Relaxed structures: Sr2CoTaO6

In Sr2CoTaO6, one Co atom in 4 was replaced by Mn or Ir. All runs used one cell of 40 atoms, in which the atoms and the lattice relaxed.

Sr2CoTaO6 (Fm-3m), relaxed in r2SCAN+rVV10:
{"group": "Fm-3m", "cell": {"a": 7.743}, "sites": [["Co", "4a", 0, 0, 0], ["O", "24e", 0, 0, 0.2458], ["Sr", "8c", 0.25, 0.25, 0.25], ["Ta", "4b", 0, 0, 0.5]]}

Mn substituting for Co in Sr2CoTaO6 (Fm-3m), 1 in 4, spin-polarized, relaxed in r2SCAN:
{"group": "Pm-3m", "cell": {"a": 7.899}, "sites": [["Co", "3c", 0, 0.5, 0.5], ["Mn", "1a", 0, 0, 0], ["O", "6e", 0, 0, 0.243], ["O", "6f", 0.2518, 0.5, 0.5], ["O", "12h", 0, 0.2475, 0.5], ["Sr", "8g", 0.2546, 0.2546, 0.2546], ["Ta", "1b", 0.5, 0.5, 0.5], ["Ta", "3d", 0, 0, 0.5]]}

Mn substituting for Co in Sr2CoTaO6 (Fm-3m), 1 in 4, spin-polarized, relaxed in PBEsol (doubtful):
{"group": "Pm-3m", "cell": {"a": 7.757}, "sites": [["Co", "3c", 0, 0.5, 0.5], ["Mn", "1a", 0, 0, 0], ["O", "6e", 0, 0, 0.2445], ["O", "6f", 0.246, 0.5, 0.5], ["O", "12h", 0, 0.2532, 0.5], ["Sr", "8g", 0.2528, 0.2528, 0.2528], ["Ta", "1b", 0.5, 0.5, 0.5], ["Ta", "3d", 0, 0, 0.5]]}

Mn substituting for Co in Sr2CoTaO6 (Fm-3m), 1 in 4, spin-polarized, relaxed in r2SCAN+rVV10:
{"group": "Pm-3m", "cell": {"a": 7.876}, "sites": [["Co", "3c", 0, 0.5, 0.5], ["Mn", "1a", 0, 0, 0], ["O", "6e", 0, 0, 0.2429], ["O", "6f", 0.2514, 0.5, 0.5], ["O", "12h", 0, 0.2478, 0.5], ["Sr", "8g", 0.2545, 0.2545, 0.2545], ["Ta", "1b", 0.5, 0.5, 0.5], ["Ta", "3d", 0, 0, 0.5]]}

Ir substituting for Co in Sr2CoTaO6 (Fm-3m), 1 in 4, spin-polarized, relaxed in r2SCAN:
{"group": "Pm-3m", "cell": {"a": 7.928}, "sites": [["Co", "3c", 0, 0.5, 0.5], ["Ir", "1a", 0, 0, 0], ["O", "6e", 0, 0, 0.2519], ["O", "6f", 0.2518, 0.5, 0.5], ["O", "12h", 0, 0.2492, 0.5], ["Sr", "8g", 0.2541, 0.2541, 0.2541], ["Ta", "1b", 0.5, 0.5, 0.5], ["Ta", "3d", 0, 0, 0.5]]}

Ir substituting for Co in Sr2CoTaO6 (Fm-3m), 1 in 4, spin-polarized, relaxed in PBEsol:
{"group": "Pm-3m", "cell": {"a": 7.898}, "sites": [["Co", "3c", 0, 0.5, 0.5], ["Ir", "1a", 0, 0, 0], ["O", "6e", 0, 0, 0.25], ["O", "6f", 0.2512, 0.5, 0.5], ["O", "12h", 0, 0.2492, 0.5], ["Sr", "8g", 0.2553, 0.2553, 0.2553], ["Ta", "1b", 0.5, 0.5, 0.5], ["Ta", "3d", 0, 0, 0.5]]}

Ir substituting for Co in Sr2CoTaO6 (Fm-3m), 1 in 4, spin-polarized, relaxed in r2SCAN+rVV10:
{"group": "Pm-3m", "cell": {"a": 7.905}, "sites": [["Co", "3c", 0, 0.5, 0.5], ["Ir", "1a", 0, 0, 0], ["O", "6e", 0, 0, 0.2518], ["O", "6f", 0.2515, 0.5, 0.5], ["O", "12h", 0, 0.2495, 0.5], ["Sr", "8g", 0.2541, 0.2541, 0.2541], ["Ta", "1b", 0.5, 0.5, 0.5], ["Ta", "3d", 0, 0, 0.5]]}
